Relaxed structures: InAlSb2

Shear strain was applied to InAlSb2 between [11-20] and [0001]. The strain is the decrease of the right angle between them, in hundredths of a radian. Only the atoms relaxed in the strained cells.

InAlSb2 (P3m1), +1.8% shear strain between [11-20] and [0001], relaxed in PBEsol (VASP):
4
Lattice="2.2352 0.0201 3.8715 2.2352 0.0201 -3.8715 0.0662 7.3617 0" pbc="T T T"
Al 2.239 0.029 -1.29
Sb 2.271 4.717 -1.291
Sb 4.472 0.876 0.001
In 0.041 3.659 0

InAlSb2 (P3m1), +3.6% shear strain between [11-20] and [0001], relaxed in PBEsol (VASP):
4
Lattice="2.2352 0.0402 3.8715 2.2352 0.0402 -3.8715 0.1325 7.3617 0" pbc="T T T"
Al 2.241 0.049 -1.289
Sb 2.31 4.737 -1.293
Sb 4.472 0.917 0.002
In 0.084 3.659 -0.002

InAlSb2 (P3m1), +5.4% shear strain between [11-20] and [0001], relaxed in PBEsol (VASP):
4
Lattice="2.2352 0.0604 3.8715 2.2352 0.0604 -3.8715 0.1987 7.3617 0" pbc="T T T"
Al 2.243 0.069 -1.285
Sb 2.347 4.757 -1.297
Sb 4.472 0.957 0.007
In 0.127 3.658 -0.006
